La2RuGaSb (P4/mmm)

This crystal was modelled from La2CoGaSb (P4/mmm) by replacing Co by Ru.

Our DFT code relaxed the cell in r2SCAN, with our DFT code's soft PAW datasets, plane waves to 500 eV, Gaussian smearing of 0.1 eV. That geometry also served for the hybrid HSE06 (our DFT code). A copy was also relaxed with PBEsol (our DFT code) and the machine-learned potential MACE-MPA-0.

Computing times, on virtual CPUs of a shared Intel Xeon server
Method | k-points | One run
r2SCAN (our DFT code) | 8×8×9 | 79 s on 1 CPU
r2SCAN (VASP) | 8×8×9 | not given
PBEsol (our DFT code) | 8×8×9 | 50 s on 1 CPU
r2SCAN+rVV10 (our DFT code) | 8×8×9 | 46 s on 1 CPU
HISS (our DFT code) | 7×7×7 | 50 s on 6 CPUs
HSE06 (our DFT code) | 7×7×7 | 50 s on 6 CPUs
MACE-MPA-0 | n/a | under 1 s on 1 CPU
PBEsol+DMFT (w2dynamics) | 8×6×6 | not given
One run is the wall time to compute the 5-atom cell from scratch, at fixed geometry with those k-points, plus any analysis of its bands, orbitals and charges, which differs between methods. DMFT's k-points and times are for primitive cells, which can have fewer atoms, and one run covers its bands and all the iterations of its loop.

A machine-learned potential finds that this structure, once disturbed, distorts and gains at least 14 meV per atom. HSE06 tends to make a metal's bands too wide and its moments too large, so a GGA is often nearer to measurement. The density of states is a broadened average over interpolated bands, and can be 20% or more from the value at the Fermi level itself.

The crystal is tetragonal (P4/mmm). Its primitive cell in POSCAR format:
La2RuGaSb
1.0
5.4197 0 0
0 5.4197 0
0 0 4.7985
Ru Ga Sb La
1 1 1 2
Direct
0 0 0.5
0 0 0
0.5 0.5 0
0 0.5 0.5
0.5 0 0.5

Property | Method and value
Formation energy (eV/atom) | r2SCAN gives −0.789, PBEsol gives −0.626, MACE-MPA-0 gives −0.642
Volume per atom (Å³) | r2SCAN gives 28.19, PBEsol gives 27.12, MACE-MPA-0 gives 28.78
Bulk modulus (GPa) | PBEsol gives 68, MACE-MPA-0 gives 62
Density of states at E_F (states/eV per atom) | r2SCAN gives 0.38, HSE06 gives 0.25, PBEsol gives 0.48
Shear modulus (GPa) | PBEsol gives 31, MACE-MPA-0 gives 29
Debye temperature from elasticity (K) | PBEsol gives 234, MACE-MPA-0 gives 228
Highest phonon at Γ (cm⁻¹) | PBEsol gives 339, MACE-MPA-0 gives 308

It has no band gap in r2SCAN. It has none in HISS or HSE06 either. Dynamical mean-field theory (PBEsol+DMFT in w2dynamics; U = 4.7 eV and J = 0.62 eV on Ru d; a static U of 2 eV on Sb p; no 4f states) describes the paramagnet at 600 K. Such results depend on U and J, and some true Mott insulators stay metals. The paramagnet is a Fermi liquid. It has a mass enhancement of 1.0 and no large unscreened d moment.

At 0 K, PBEsol finds it unstable, with imaginary vibration at the zone centre (down to 63i cm⁻¹).